Relaxed structures: Zn8SSe7

One point defect at a time was put into Zn8SSe7: Zn vacancy (site 1 of 8); Zn vacancy (site 3 of 8); Se vacancy (site 7 of 7). The perfect cell has 48 atoms. Its lattice was held, and the atoms relaxed.

A neutral Zn vacancy (site 1 of 8) in Zn8SSe7 (P3m1), 48-atom cell, spin-polarized, relaxed in r2SCAN:
{"group": "P31m", "cell": {"a": 6.886, "c": 26.127}, "sites": [["S", "1a", 0, 0, 0.1551], ["S", "2b", "1/3", "2/3", 0.1546], ["Se", "1a", 0, 0, 0.4038], ["Se", "1a", 0, 0, 0.657], ["Se", "1a", 0, 0, 0.9142], ["Se", "2b", "1/3", "2/3", 0.4039], ["Se", "2b", "1/3", "2/3", 0.6573], ["Se", "2b", "1/3", "2/3", 0.9095], ["Se", "3c", 0, 0.321, 0.0331], ["Se", "3c", 0, 0.3327, 0.7838], ["Se", "3c", 0, 0.3334, 0.5305], ["Se", "3c", 0, 0.3335, 0.2772], ["Zn", "1a", 0, 0, 0.2439], ["Zn", "1a", 0, 0, 0.4978], ["Zn", "1a", 0, 0, 0.7514], ["Zn", "2b", "1/3", "2/3", 0.0048], ["Zn", "2b", "1/3", "2/3", 0.2437], ["Zn", "2b", "1/3", "2/3", 0.4978], ["Zn", "2b", "1/3", "2/3", 0.7519], ["Zn", "3c", 0, 0.3236, 0.879], ["Zn", "3c", 0, 0.3332, 0.1263], ["Zn", "3c", 0, 0.3334, 0.371], ["Zn", "3c", 0, 0.3335, 0.6247]]}

A neutral Zn vacancy (site 1 of 8) in Zn8SSe7 (P3m1), 48-atom cell, spin-polarized, relaxed in PBEsol:
{"group": "P31m", "cell": {"a": 6.847, "c": 25.968}, "sites": [["S", "1a", 0, 0, 0.8453], ["S", "2b", "1/3", "2/3", 0.8462], ["Se", "1a", 0, 0, 0.0833], ["Se", "1a", 0, 0, 0.3429], ["Se", "1a", 0, 0, 0.5964], ["Se", "2b", "1/3", "2/3", 0.0901], ["Se", "2b", "1/3", "2/3", 0.3423], ["Se", "2b", "1/3", "2/3", 0.5963], ["Se", "3c", 0, 0.6663, 0.7232], ["Se", "3c", 0, 0.6666, 0.4694], ["Se", "3c", 0, 0.6676, 0.2156], ["Se", "3c", 0, 0.6853, 0.9677], ["Zn", "1a", 0, 0, 0.2484], ["Zn", "1a", 0, 0, 0.5023], ["Zn", "1a", 0, 0, 0.7565], ["Zn", "2b", "1/3", "2/3", 0.2477], ["Zn", "2b", "1/3", "2/3", 0.5023], ["Zn", "2b", "1/3", "2/3", 0.757], ["Zn", "2b", "1/3", "2/3", 0.9945], ["Zn", "3c", 0, 0.6663, 0.3752], ["Zn", "3c", 0, 0.6665, 0.6294], ["Zn", "3c", 0, 0.6671, 0.8743], ["Zn", "3c", 0, 0.6782, 0.1203]]}

A neutral Zn vacancy (site 3 of 8) in Zn8SSe7 (P3m1), 48-atom cell, spin-polarized, relaxed in r2SCAN:
{"group": "P31m", "cell": {"a": 6.886, "c": 26.127}, "sites": [["S", "1a", 0, 0, 0.1556], ["S", "2b", "1/3", "2/3", 0.1557], ["Se", "1a", 0, 0, 0.4047], ["Se", "1a", 0, 0, 0.6617], ["Se", "1a", 0, 0, 0.908], ["Se", "2b", "1/3", "2/3", 0.4049], ["Se", "2b", "1/3", "2/3", 0.6573], ["Se", "2b", "1/3", "2/3", 0.9074], ["Se", "3c", 0, 0.3206, 0.7808], ["Se", "3c", 0, 0.3329, 0.5315], ["Se", "3c", 0, 0.3334, 0.2782], ["Se", "3c", 0, 0.3335, 0.0342], ["Zn", "1a", 0, 0, 0.0015], ["Zn", "1a", 0, 0, 0.2452], ["Zn", "1a", 0, 0, 0.499], ["Zn", "2b", "1/3", "2/3", 0.0013], ["Zn", "2b", "1/3", "2/3", 0.2452], ["Zn", "2b", "1/3", "2/3", 0.4994], ["Zn", "2b", "1/3", "2/3", 0.7527], ["Zn", "3c", 0, 0.3238, 0.6267], ["Zn", "3c", 0, 0.3332, 0.8731], ["Zn", "3c", 0, 0.3334, 0.3723], ["Zn", "3c", 0, 0.3335, 0.1285]]}

A neutral Zn vacancy (site 3 of 8) in Zn8SSe7 (P3m1), 48-atom cell, spin-polarized, relaxed in PBEsol:
{"group": "P31m", "cell": {"a": 6.847, "c": 25.968}, "sites": [["S", "1a", 0, 0, 0.8446], ["S", "2b", "1/3", "2/3", 0.8446], ["Se", "1a", 0, 0, 0.0922], ["Se", "1a", 0, 0, 0.3359], ["Se", "1a", 0, 0, 0.5953], ["Se", "2b", "1/3", "2/3", 0.0931], ["Se", "2b", "1/3", "2/3", 0.3423], ["Se", "2b", "1/3", "2/3", 0.5948], ["Se", "3c", 0, 0.6663, 0.966], ["Se", "3c", 0, 0.6666, 0.7219], ["Se", "3c", 0, 0.6675, 0.468], ["Se", "3c", 0, 0.6856, 0.2199], ["Zn", "1a", 0, 0, 0.5009], ["Zn", "1a", 0, 0, 0.7549], ["Zn", "1a", 0, 0, 0.9987], ["Zn", "2b", "1/3", "2/3", 0.2467], ["Zn", "2b", "1/3", "2/3", 0.5002], ["Zn", "2b", "1/3", "2/3", 0.7549], ["Zn", "2b", "1/3", "2/3", 0.9992], ["Zn", "3c", 0, 0.6663, 0.6276], ["Zn", "3c", 0, 0.6665, 0.8715], ["Zn", "3c", 0, 0.6672, 0.1276], ["Zn", "3c", 0, 0.6782, 0.3728]]}

A neutral Se vacancy (site 7 of 7) in Zn8SSe7 (P3m1), 48-atom cell, relaxed in r2SCAN:
47
Lattice="-5.9633 -3.4429 0 -5.9633 3.4429 0 0 0 -26.1273" pbc="T T T"
Zn -5.964 -1.576 -26.123
Se -7.897 2.173 -23.96
Se -4.03 2.173 -23.96
Se -5.964 -1.212 -23.76
Zn -9.892 1.015 -23.069
Zn -2.035 1.015 -23.069
Zn -5.964 1.134 -22.924
Se -9.925 1.072 -20.572
Se -2.002 1.072 -20.572
Se -5.964 1.083 -20.485
Zn -5.964 -1.24 -19.699
Zn -7.967 2.238 -19.666
Zn -3.96 2.238 -19.666
Se -5.964 -1.182 -17.214
Se -7.955 2.27 -17.194
Se -3.972 2.27 -17.194
Zn -9.943 1.125 -16.33
Zn -5.964 1.118 -16.342
Zn -1.984 1.125 -16.33
Se -7.951 -2.279 -13.857
Se -3.976 -2.279 -13.857
Se -5.964 1.163 -13.861
Zn -9.938 -1.128 -12.991
Zn -5.964 -1.129 -12.993
Zn -1.989 -1.128 -12.991
Se -9.932 -1.084 -10.514
Se -5.964 -1.095 -10.52
Se -1.995 -1.084 -10.514
Zn -5.964 1.208 -9.681
Zn -7.948 -2.23 -9.635
Zn -3.979 -2.23 -9.635
Se -7.941 -2.189 -7.155
Se -3.986 -2.189 -7.155
Se -5.964 1.244 -7.215
Zn -9.962 -1.06 -6.318
Zn -1.966 -1.06 -6.318
Zn -5.964 -1.005 -6.265
S -9.965 -1.03 -3.968
S -1.962 -1.03 -3.968
S -5.964 -0.925 -3.899
Zn -7.931 -2.156 -3.319
Zn -3.996 -2.156 -3.319
Zn -5.964 1.396 -2.973
Se -9.822 1.106 -0.892
Se -2.105 1.106 -0.892
Zn -7.372 2.156 -0.381
Zn -4.555 2.156 -0.381

A neutral Se vacancy (site 7 of 7) in Zn8SSe7 (P3m1), 48-atom cell, relaxed in PBEsol:
47
Lattice="-5.9293 -3.4233 0 -5.9293 3.4233 0 0 0 -25.9679" pbc="T T T"
Se -7.85 2.157 -23.837
Se -4.009 2.157 -23.837
Se -5.93 -1.201 -23.615
Zn -9.835 1.005 -22.945
Zn -2.024 1.005 -22.945
Zn -5.93 1.132 -22.788
Se -9.867 1.067 -20.461
Se -1.992 1.067 -20.461
Se -5.93 1.081 -20.362
Zn -5.93 -1.234 -19.59
Zn -7.924 2.229 -19.551
Zn -3.935 2.229 -19.551
Se -5.93 -1.173 -17.117
Se -7.911 2.26 -17.093
Se -3.948 2.26 -17.093
Zn -9.887 1.122 -16.232
Zn -5.93 1.113 -16.245
Zn -1.972 1.122 -16.232
Se -7.906 -2.265 -13.773
Se -3.954 -2.265 -13.773
Se -5.93 1.157 -13.777
Zn -9.881 -1.121 -12.908
Zn -5.93 -1.122 -12.911
Zn -1.978 -1.121 -12.908
Se -5.93 -1.091 -10.451
Se -9.874 -1.079 -10.445
Se -1.985 -1.079 -10.445
Zn -7.902 -2.219 -9.565
Zn -3.957 -2.219 -9.565
Zn -5.93 1.199 -9.618
Se -5.93 1.234 -7.166
Se -7.895 -2.179 -7.098
Se -3.964 -2.179 -7.098
Zn -9.907 -1.058 -6.267
Zn -1.952 -1.058 -6.267
Zn -5.93 -0.999 -6.21
S -9.912 -1.022 -3.93
S -1.948 -1.022 -3.93
S -5.93 -0.91 -3.858
Zn -7.886 -2.14 -3.301
Zn -3.973 -2.14 -3.301
Zn -5.93 1.392 -2.914
Se -9.753 1.091 -0.885
Se -2.106 1.091 -0.885
Zn -7.328 2.135 -0.399
Zn -4.531 2.135 -0.399
Zn -5.93 -1.565 -0.005
